Relaxed structures: Ti8C5

Biaxial strain was applied to Ti8C5 in the (11-20) plane. Positive strain is tensile. The atoms and the rest of the lattice relaxed, so that the only stress is the imposed one.

Ti8C5 (R-3m), relaxed in r2SCAN+D3(BJ)-ATM:
{"group": "R-3m", "cell": {"a": 6.103, "c": 14.792}, "sites": [["C", "3a", 0, 0, 0], ["C", "3b", 0, 0, 0.5], ["C", "9d", 0, 0.5, 0.5], ["Ti", "6c", 0, 0, 0.2445], ["Ti", "18h", 0.0089, 0.5045, 0.7541]]}

Ti8C5 (R-3m), -1% biaxial strain in the (11-20) plane, relaxed in PBEsol:
{"group": "C2/m", "cell": {"a": 10.322, "b": 6.106, "c": 5.973, "beta": 124.8}, "sites": [["C", "2a", 0, 0, 0], ["C", "2c", 0, 0, 0.5], ["C", "2d", 0, 0.5, 0.5], ["C", "4e", 0.25, 0.25, 0], ["Ti", "4i", 0.2459, 0, 0.7557], ["Ti", "4i", 0.25, 0, 0.2378], ["Ti", "8j", 0.0053, 0.243, 0.7496]]}

Ti8C5 (R-3m), -1% biaxial strain in the (11-20) plane, relaxed in r2SCAN+D3(BJ)-ATM:
{"group": "C2/m", "cell": {"a": 10.368, "b": 6.134, "c": 6.0, "beta": 124.8}, "sites": [["C", "2a", 0, 0, 0], ["C", "2c", 0, 0, 0.5], ["C", "2d", 0, 0.5, 0.5], ["C", "4e", 0.25, 0.25, 0], ["Ti", "4i", 0.2457, 0, 0.7559], ["Ti", "4i", 0.25, 0.5, 0.7621], ["Ti", "8j", 0.0054, 0.243, 0.7497]]}

Ti8C5 (R-3m), -0.5% biaxial strain in the (11-20) plane, relaxed in PBEsol:
{"group": "C2/m", "cell": {"a": 10.374, "b": 6.09, "c": 6.003, "beta": 124.8}, "sites": [["C", "2a", 0, 0, 0], ["C", "2c", 0, 0, 0.5], ["C", "2d", 0, 0.5, 0.5], ["C", "4e", 0.25, 0.25, 0], ["Ti", "4i", 0.2453, 0, 0.7555], ["Ti", "4i", 0.2499, 0, 0.2374], ["Ti", "8j", 0.0059, 0.2431, 0.75]]}

Ti8C5 (R-3m), -0.5% biaxial strain in the (11-20) plane, relaxed in r2SCAN+D3(BJ)-ATM:
{"group": "C2/m", "cell": {"a": 10.421, "b": 6.118, "c": 6.03, "beta": 124.8}, "sites": [["C", "2a", 0, 0, 0], ["C", "2c", 0, 0, 0.5], ["C", "2d", 0, 0.5, 0.5], ["C", "4e", 0.25, 0.25, 0], ["Ti", "4i", 0.2451, 0, 0.7557], ["Ti", "4i", 0.2499, 0, 0.2375], ["Ti", "8j", 0.0059, 0.2431, 0.75]]}

Ti8C5 (R-3m), +0.5% biaxial strain in the (11-20) plane, relaxed in PBEsol:
{"group": "C2/m", "cell": {"a": 10.479, "b": 6.06, "c": 6.064, "beta": 124.8}, "sites": [["C", "2a", 0, 0, 0], ["C", "2c", 0, 0, 0.5], ["C", "2d", 0, 0.5, 0.5], ["C", "4e", 0.25, 0.25, 0], ["Ti", "4i", 0.2441, 0, 0.7552], ["Ti", "4i", 0.2496, 0, 0.2364], ["Ti", "8j", 0.0069, 0.2434, 0.7506]]}

Ti8C5 (R-3m), +0.5% biaxial strain in the (11-20) plane, relaxed in r2SCAN+D3(BJ)-ATM:
{"group": "C2/m", "cell": {"a": 10.525, "b": 6.088, "c": 6.091, "beta": 124.8}, "sites": [["C", "2a", 0, 0, 0], ["C", "2c", 0, 0, 0.5], ["C", "2d", 0, 0.5, 0.5], ["C", "4e", 0.25, 0.25, 0], ["Ti", "4i", 0.2439, 0, 0.7554], ["Ti", "4i", 0.2495, 0, 0.2364], ["Ti", "8j", 0.0068, 0.2435, 0.7505]]}

Ti8C5 (R-3m), +1% biaxial strain in the (11-20) plane, relaxed in PBEsol:
{"group": "C2/m", "cell": {"a": 10.531, "b": 6.046, "c": 6.094, "beta": 124.8}, "sites": [["C", "2a", 0, 0, 0], ["C", "2c", 0, 0, 0.5], ["C", "2d", 0, 0.5, 0.5], ["C", "4e", 0.25, 0.25, 0], ["Ti", "4i", 0.2435, 0, 0.7551], ["Ti", "4i", 0.2494, 0, 0.2358], ["Ti", "8j", 0.0074, 0.2436, 0.7508]]}

Ti8C5 (R-3m), +1% biaxial strain in the (11-20) plane, relaxed in r2SCAN+D3(BJ)-ATM:
{"group": "C2/m", "cell": {"a": 10.578, "b": 6.074, "c": 6.121, "beta": 124.8}, "sites": [["C", "2a", 0, 0, 0], ["C", "2c", 0, 0, 0.5], ["C", "2d", 0, 0.5, 0.5], ["C", "4e", 0.25, 0.25, 0], ["Ti", "4i", 0.2433, 0, 0.7553], ["Ti", "4i", 0.2493, 0, 0.2358], ["Ti", "8j", 0.0073, 0.2437, 0.7507]]}

Ti8C5 (R-3m), +1% biaxial strain in the (11-20) plane, other dimensions held, relaxed in PBEsol:
{"group": "C2/m", "cell": {"a": 10.531, "b": 6.075, "c": 6.094, "beta": 124.8}, "sites": [["C", "2a", 0, 0, 0], ["C", "2c", 0, 0, 0.5], ["C", "2d", 0, 0.5, 0.5], ["C", "4e", 0.25, 0.25, 0], ["Ti", "4i", 0.2436, 0, 0.7555], ["Ti", "4i", 0.2495, 0, 0.2355], ["Ti", "8j", 0.0074, 0.2432, 0.7506]]}

Ti8C5 (R-3m), +1% biaxial strain in the (11-20) plane, other dimensions held, relaxed in r2SCAN+D3(BJ)-ATM:
{"group": "C2/m", "cell": {"a": 10.578, "b": 6.102, "c": 6.121, "beta": 124.8}, "sites": [["C", "2a", 0, 0, 0], ["C", "2c", 0, 0, 0.5], ["C", "2d", 0, 0.5, 0.5], ["C", "4e", 0.25, 0.25, 0], ["Ti", "4i", 0.2434, 0, 0.7557], ["Ti", "4i", 0.2494, 0, 0.2356], ["Ti", "8j", 0.0073, 0.2433, 0.7506]]}
